Relaxed structures: PtPdSi

Biaxial strain was applied to PtPdSi in the (001) plane. Positive strain is tensile. Indices refer to the conventional cell of the ordered crystal (Amm2). On the hexagonal axes of the simpler crystal in which Pd and Pt aren't told apart, (001) is of the type {11-20}. The atoms and the rest of the lattice relaxed, so that the only stress is the imposed one.

PtPdSi (Amm2), -0.8% biaxial strain in the (001) plane, relaxed in PBEsol (VASP):
{"group": "Amm2", "cell": {"a": 3.526, "b": 10.973, "c": 6.553}, "sites": [["Pd", "2a", 0, 0, 0.7362], ["Pd", "4e", 0.5, 0.1949, 0.8058], ["Pt", "2b", 0.5, 0, 0.3951], ["Pt", "4d", 0, 0.1364, 0.1311], ["Si", "2b", 0.5, 0, 0.003], ["Si", "4d", 0, 0.1625, 0.496]]}

PtPdSi (Amm2), +0.8% biaxial strain in the (001) plane, relaxed in PBEsol (VASP):
{"group": "Amm2", "cell": {"a": 3.582, "b": 11.15, "c": 6.406}, "sites": [["Pd", "2a", 0, 0, 0.261], ["Pd", "4e", 0.5, 0.1927, 0.2019], ["Pt", "2b", 0.5, 0, 0.6043], ["Pt", "4d", 0, 0.1362, 0.8682], ["Si", "2b", 0.5, 0, 0.9947], ["Si", "4d", 0, 0.1636, 0.5]]}

PtPdSi (Amm2), +1.6% biaxial strain in the (001) plane, relaxed in PBEsol (VASP):
{"group": "Amm2", "cell": {"a": 3.611, "b": 11.238, "c": 6.341}, "sites": [["Pd", "2a", 0, 0, 0.2602], ["Pd", "4e", 0.5, 0.1919, 0.205], ["Pt", "2b", 0.5, 0, 0.604], ["Pt", "4d", 0, 0.1361, 0.8678], ["Si", "2b", 0.5, 0, 0.9941], ["Si", "4d", 0, 0.1643, 0.498]]}

PtPdSi (Amm2), +1.6% biaxial strain in the (001) plane, other dimensions held, relaxed in PBEsol (VASP):
{"group": "Amm2", "cell": {"a": 3.611, "b": 11.238, "c": 6.476}, "sites": [["Pd", "2a", 0, 0, 0.2618], ["Pd", "4e", 0.5, 0.1918, 0.2012], ["Pt", "2b", 0.5, 0, 0.6058], ["Pt", "4d", 0, 0.1369, 0.8676], ["Si", "2b", 0.5, 0, 0.9938], ["Si", "4d", 0, 0.1634, 0.5005]]}
